Computed properties of Au4In7Pd (P-43m)

This crystal was built from AuIn2 (Fm-3m) by replacing 12.5% of the In by Pd in an ordered pattern.

How was it computed?
Structure relaxed by r2SCAN in our DFT code. Relaxed separately: PBEsol (our DFT code) and the machine-learned potential SevenNet-0.

Computing times, on virtual CPUs of a shared AMD EPYC server
Method | k-points | One run
r2SCAN (our DFT code) | 5×5×5 | 74 s on 1 CPU
PBEsol (our DFT code) | 5×5×5 | 43 s on 1 CPU
rSCAN (VASP) | 5×5×5 | not given
OFR2 (VASP) | 5×5×5 | not given
HSE06 (our DFT code) | 5×5×5 | 96 s on 8 CPUs
SevenNet-0 | n/a | under 1 s on 1 CPU
PBEsol+DMFT (w2dynamics) | 6×6×6 | not given
One run is the wall time to compute the 12-atom cell from scratch, at fixed geometry with those k-points, plus any analysis of its bands, orbitals and charges, which differs between methods. DMFT's k-points and times are for primitive cells, which can have fewer atoms, and one run covers its bands and all the iterations of its loop.

The density of states is a broadened average over interpolated bands, and can be 20% or more from the value at the Fermi level itself.

Where are the atoms?
The crystal is cubic (P-43m). Its primitive cell in fractional coordinates:
a, b, c = 6.498, 6.498, 6.498 Å; α, β, γ = 90°, 90°, 90°
Pd 0.25 0.25 0.75
In 0.25 0.75 0.25
In 0.75 0.25 0.25
In 0.75 0.75 0.75
In 0.75 0.75 0.25
In 0.75 0.25 0.75
In 0.25 0.75 0.75
In 0.25 0.25 0.25
Au 0.0006 0.0006 0.9994
Au 0.0006 0.4994 0.5006
Au 0.4994 0.0006 0.5006
Au 0.4994 0.4994 0.9994

What does the calculation predict?
Property | Method and value
Formation energy (eV/atom) | r2SCAN gives −0.264, PBEsol gives −0.200, SevenNet-0 gives −0.216
Volume per atom (Å³) | r2SCAN gives 22.86, PBEsol gives 22.44, SevenNet-0 gives 23.96
Density of states within 0.4 eV of E_F (states/eV per atom) | r2SCAN gives 0.39, PBEsol gives 0.41

It has no band gap in r2SCAN. It has none in HSE06 either. Dynamical mean-field theory (PBEsol+DMFT in w2dynamics; U = 5.1 eV and J = 0.7 eV on Pd d) describes the paramagnet at 600 K. Such results depend on U and J. The paramagnet is a Fermi liquid. It has a mass enhancement of 1.0 and no large unscreened d moment.

What is known of its stability?
At 0 K, r2SCAN finds no imaginary vibration at the zone centre, though PBEsol finds it unstable against strain.